Relaxed structures: CaB2SnO6

In CaB2SnO6, every Ca atom was replaced by Mg or Sr. Each began in the structure of CaB2SnO6, and the atoms and the lattice relaxed within its symmetry.

MgB2SnO6 (R-3), relaxed in PBE (GPAW):
{"group": "R-3", "cell": {"a": 4.76, "c": 15.157}, "sites": [["B", "6c", 0, 0, 0.2474], ["Mg", "3a", 0, 0, 0], ["O", "18f", 0.0024, 0.2924, 0.2482], ["Sn", "3b", 0, 0, 0.5]]}
